Computed properties of Ti2CoNiGe2 (Pmn21)

The starting structure is that of TiNiSi (Pnma), with Si replaced by Ge and half of the Ni replaced by Co in one ordered arrangement.

Structure relaxed by PBE in the program VASP. Also run on that structure: r2SCAN (GPAW). Relaxed separately: the machine-learned potential PET-OMat-S.

Computing times, on virtual CPUs of a shared server
Method | k-points | One run
PBE (VASP) | 9×6×5 | not given
r2SCAN (GPAW) | 9×6×5 | 6.6 min on 8 CPUs
PET-OMat-S | n/a | under 1 s on 1 CPU
One run is the wall time to compute the 12-atom cell from scratch, at fixed geometry with those k-points, plus any analysis of its bands, orbitals and charges, which differs between methods.

The density of states is a broadened average over interpolated bands, and can be 20% or more from the value at the Fermi level itself. The properties listed below are for a state with no moment on Co or Ni. The k-mesh alone can make changes of about 3% in the density of states, so its trend here is hardly resolved.

data_Ti2CoNiGe2
_symmetry_space_group_name_H-M 'Pmn21'
_symmetry_Int_Tables_number 31
_cell_length_a 3.765
_cell_length_b 6.255
_cell_length_c 7.11
_cell_angle_alpha 90
_cell_angle_beta 90
_cell_angle_gamma 90
loop_
_atom_site_label
_atom_site_fract_x
_atom_site_fract_y
_atom_site_fract_z
Ti1 0 0.7766 0.1922
Ti2 0 0.2672 0.3055
Co1 0 0.8874 0.564
Ni1 0 0.3917 0.9376
Ge1 0 0.5076 0.6161
Ge2 0 0.0113 0.8846

At 0 K, PET-OMat-S finds no imaginary vibration in a supercell of 48 atoms.

Formation energy (eV/atom): PBE gives −0.636, PET-OMat-S gives −0.637
Volume per atom (Å³): PBE gives 13.96, PET-OMat-S gives 13.93
Bulk modulus (GPa): PET-OMat-S gives 155
Density of states within 0.4 eV of E_F (states/eV per atom): PBE gives 0.74, r2SCAN gives 0.68

It has no band gap in PBE, and the states at the Fermi level are mainly Ti d and Co d.